Relaxed structures: WO3

In WO3, one O atom in 24 was replaced by N, F or P. All runs used one cell of 32 atoms, in which the atoms and the lattice relaxed.

F substituting for O in WO3 (Pm-3m), 1 in 24, spin-polarized, relaxed in PBEsol (VASP):
{"group": "P4/mmm", "cell": {"a": 7.606, "c": 7.663}, "sites": [["F", "1a", 0, 0, 0], ["O", "1b", 0, 0, 0.5], ["O", "1c", 0.5, 0.5, 0], ["O", "1d", 0.5, 0.5, 0.5], ["O", "2e", 0, 0.5, 0.5], ["O", "2f", 0, 0.5, 0], ["O", "8s", 0, 0.2474, 0.2484], ["O", "8t", 0.2494, 0.5, 0.2499], ["W", "2g", 0, 0, 0.2609], ["W", "2h", 0.5, 0.5, 0.25], ["W", "4i", 0, 0.5, 0.2496]]}
